Relaxed structures: Sr2SnO4

In Sr2SnO4, one Sn atom in 4 was replaced by P, Ru or Re. All runs used one cell of 28 atoms, in which the atoms and the lattice relaxed.

P substituting for Sn in Sr2SnO4 (P42/ncm), 1 in 4, spin-polarized, relaxed in r2SCAN+D3(BJ):
{"group": "C2/m", "cell": {"a": 7.987, "b": 7.956, "c": 12.502, "beta": 90.13}, "sites": [["O", "4g", 0, 0.2483, 0], ["O", "4h", 0, 0.28, 0.5], ["O", "4i", 0.012, 0.5, 0.3568], ["O", "4i", 0.0223, 0, 0.6678], ["O", "4i", 0.2197, 0.5, 0.5082], ["O", "4i", 0.2457, 0.5, 0.021], ["O", "8j", 0.249, 0.2775, 0.8348], ["P", "2d", 0, 0.5, 0.5], ["Sn", "2c", 0, 0, 0.5], ["Sn", "4e", 0.25, 0.25, 0], ["Sr", "4i", 0.0071, 0.5, 0.8457], ["Sr", "4i", 0.0085, 0, 0.146], ["Sr", "8j", 0.2496, 0.2455, 0.6419]]}

Ru substituting for Sn in Sr2SnO4 (P42/ncm), 1 in 4, spin-polarized, relaxed in r2SCAN+D3(BJ):
{"group": "C2/m", "cell": {"a": 8.093, "b": 8.094, "c": 12.407, "beta": 90.03}, "sites": [["O", "4g", 0, 0.2485, 0], ["O", "4h", 0, 0.2492, 0.5], ["O", "4i", 0.0276, 0, 0.1573], ["O", "4i", 0.0317, 0.5, 0.8373], ["O", "4i", 0.2482, 0, 0.9792], ["O", "4i", 0.2498, 0, 0.4769], ["O", "8j", 0.2499, 0.2832, 0.3354], ["Ru", "2a", 0, 0, 0], ["Sn", "2b", 0, 0.5, 0], ["Sn", "4f", 0.25, 0.25, 0.5], ["Sr", "4i", 0.0105, 0.5, 0.3524], ["Sr", "4i", 0.0107, 0, 0.6486], ["Sr", "8j", 0.2493, 0.2407, 0.1422]]}

Re substituting for Sn in Sr2SnO4 (P42/ncm), 1 in 4, spin-polarized, relaxed in r2SCAN+D3(BJ):
{"group": "C2/m", "cell": {"a": 8.083, "b": 8.086, "c": 12.491, "beta": 90.03}, "sites": [["O", "4g", 0, 0.2481, 0], ["O", "4h", 0, 0.25, 0.5], ["O", "4i", 0.0313, 0, 0.1618], ["O", "4i", 0.0315, 0.5, 0.8379], ["O", "4i", 0.2477, 0, 0.978], ["O", "4i", 0.2496, 0.5, 0.523], ["O", "8j", 0.2498, 0.283, 0.3364], ["Re", "2a", 0, 0, 0], ["Sn", "2b", 0, 0.5, 0], ["Sn", "4f", 0.25, 0.25, 0.5], ["Sr", "4i", 0.0098, 0, 0.648], ["Sr", "4i", 0.0102, 0.5, 0.3527], ["Sr", "8j", 0.2491, 0.2403, 0.1458]]}
